BaY2Si6 (R-3m)

This crystal was modelled from YSi2 (P6/mmm) by replacing 33.3% of the Y by La in an ordered pattern, then replacing La by Ba.

We optimised the atoms and lattice with plane-wave PBEsol in our DFT code, keeping the symmetry. For comparison we relaxed it with the machine-learned potential PET-OMat-S.

Computing times, on virtual CPUs of a shared AMD EPYC server
Method | k-points | One run
PBEsol (our DFT code) | 6×6×6 | 6.8 s on 1 CPU
r2SCAN (VASP) | 6×6×6 | not given
r2SCAN-L (VASP) | 6×6×6 | not given
HSE06 (our DFT code) | 6×6×6 | 3.4 min on 4 CPUs
sX-LDA (VASP) | 6×6×6 | not given
PET-OMat-S | n/a | under 1 s on 1 CPU
One run is the wall time to compute the 9-atom cell from scratch, at fixed geometry with those k-points, plus any analysis of its bands, orbitals and charges, which differs between methods. sX-LDA (VASP) takes its exact exchange from every second k-point along each axis.

PBEsol: This metal's shear constants change too much with the k-mesh or smearing to give. The density of states is a broadened average over interpolated bands, and can be 20% or more from the value at the Fermi level itself.

The crystal is trigonal (R-3m). Its primitive cell in JSON:
{"lattice_angstrom": [[4.1118, 0.0, 4.1567], [-2.0559, 3.561, 4.1567], [-2.0559, -3.561, 4.1567]], "species": ["Si", "Si", "Si", "Si", "Si", "Si", "Ba", "Y", "Y"], "fractional": [[0.1706, 0.5, 0.8294], [0.5, 0.8294, 0.1706], [0.8294, 0.1706, 0.5], [0.5, 0.1706, 0.8294], [0.8294, 0.5, 0.1706], [0.1706, 0.8294, 0.5], [0.0, 0.0, 0.0], [0.3321, 0.3321, 0.3321], [0.6679, 0.6679, 0.6679]]}

Formation energy (eV/atom): PBEsol gives −0.482, PET-OMat-S gives −0.385
Volume per atom (Å³): PBEsol gives 20.29, PET-OMat-S gives 21.14
Bulk modulus (GPa): PET-OMat-S gives 65
Density of states at E_F (states/eV per atom): PBEsol gives 0.52

It has no band gap in PBEsol, and the states at the Fermi level are mainly Si p, Y d and Si s. It has none in HSE06 or sX-LDA either. With 9×9×9 k-points in place of 6×6×6, PBEsol gives a density of states at E_F of 0.61 states/eV per atom. RPA@r2SCAN in the program VASP has no result, as it didn't converge within the allowed steps.

At 0 K, PET-OMat-S finds it unstable, with imaginary vibration at the zone centre (down to 60i cm⁻¹).